Crystal record: BaCaLaAsO6 (F-43m)

This crystal was derived from BaCaYSbO6 (F-43m) by replacing Sb by Nb, then replacing Nb by As, then replacing Y by La.

Method
VASP relaxed the cell in PBE, with PBE PAW potentials (O, Ca_sv, As, Ba_sv, La), a 520 eV cutoff, Gaussian smearing of 0.02 eV. That geometry also served for the hybrid HSE06@PBE (GPAW) and r2SCAN (VASP). A copy was also relaxed with the machine-learned potential MACE-MPA-0.

Computing times, on virtual CPUs of a shared server
Method | k-points | One run
PBE (VASP) | 5×5×5 | not given
r2SCAN (VASP) | 5×5×5 | not given
HSE06@PBE (GPAW) | 3×3×3 | 2.2 min on 4 CPUs
MACE-MPA-0 | n/a | under 1 s on 1 CPU
One run is the wall time to compute the 10-atom cell from scratch, at fixed geometry with those k-points, plus any analysis of its bands, orbitals and charges, which differs between methods.

A machine-learned potential finds that this structure, once disturbed, distorts and gains at least 46 meV per atom.

Structure
{"space_group": "F-43m (No. 216)", "abc_angstrom": [8.392, 8.392, 8.392], "angles": [90, 90, 90], "sites": [["O", "24f", 0, 0, 0.2229], ["Ca", "4d", 0.25, 0.25, 0.75], ["La", "4b", 0, 0, 0.5], ["As", "4a", 0, 0, 0], ["Ba", "4c", 0.25, 0.25, 0.25]]}

La has 6 O at 2.33 Å; As has 6 O at 1.87 Å.

Properties
Band gap (eV): PBE gives 3.50, HSE06@PBE gives 5.19, r2SCAN gives 4.19
Formation energy (eV/atom): PBE gives −2.436, MACE-MPA-0 gives −2.587
Volume per atom (Å³): PBE gives 14.77, MACE-MPA-0 gives 14.76
Harmonic-mean electron mass (m_e): PBE gives 0.433, r2SCAN gives 0.456
Highest TO phonon at Γ (cm⁻¹): PBE gives 733, MACE-MPA-0 gives 731

In PBE the gap is direct; the valence edge is mainly O p.

Stability
At 0 K, PBE finds it unstable, with imaginary vibration at the zone centre (down to 157i cm⁻¹).